Computed properties of ScCrW4 (Cm)

This crystal was derived from ScMo5 (C2/m) by replacing Mo by Cr, then replacing 80% of the Cr by W in an ordered pattern.

Method
We optimised the atoms and lattice with plane-wave r2SCAN in our DFT code, keeping the symmetry. For comparison we relaxed it with the hybrid HSE06 (our DFT code), PBEsol (our DFT code) and the machine-learned potential PET-OMat-S.

Computing times, on virtual CPUs of a shared AMD EPYC server
Method | k-points | One run
r2SCAN (our DFT code) | 14×14×7 | 4 min on 1 CPU
r2SCAN (VASP) | 14×14×7 | not given
PBEsol (our DFT code) | 14×14×7 | 2.9 min on 1 CPU
r2SCAN+rVV10 (our DFT code) | 14×14×7 | 2.4 min on 1 CPU
HSE06 (our DFT code) | 11×11×6 | 83 s on 8 CPUs
PET-OMat-S | n/a | under 1 s on 1 CPU
One run is the wall time to compute the 6-atom cell from scratch, at fixed geometry with those k-points, plus any analysis of its bands, orbitals and charges, which differs between methods.

The properties listed below are for a state with no moment on Cr. HSE06 tends to make a metal's bands too wide and its moments too large, so a GGA is often nearer to measurement. The density of states is a broadened average over interpolated bands, and can be 20% or more from the value at the Fermi level itself.

Properties
Method | Formation energy (eV/atom) | Volume per atom (Å³) | Bulk modulus (GPa) | Density of states within 0.4 eV of E_F (states/eV per atom)
r2SCAN | 0.200 | 15.80 | n/a | 0.71
HSE06 | 0.347 | 15.76 | n/a | 0.55
PBEsol | 0.132 | 15.50 | n/a | 0.75
PET-OMat-S | 0.132 | 16.02 | 214 | n/a

It has no band gap in r2SCAN, and the states at the Fermi level are mainly W d and Cr d. It has none in HSE06 either.

Stability
At 0 K, PET-OMat-S finds no imaginary vibration in a supercell of 48 atoms. In r2SCAN it is unstable against its elements.

Structure
The crystal is monoclinic (Cm). Its primitive cell in extended XYZ format, in Å:
6
Lattice="5.0492 -1.5644 -0.0069 5.0492 1.5644 -0.0069 -2.0236 0 6.0054" pbc="T T T"
Sc 0.015 0 0.051
W -0.987 0 2.983
W 2.911 0 1.027
W 5.116 0 4.959
W 1.969 0 3.893
Cr 6.113 0 2.073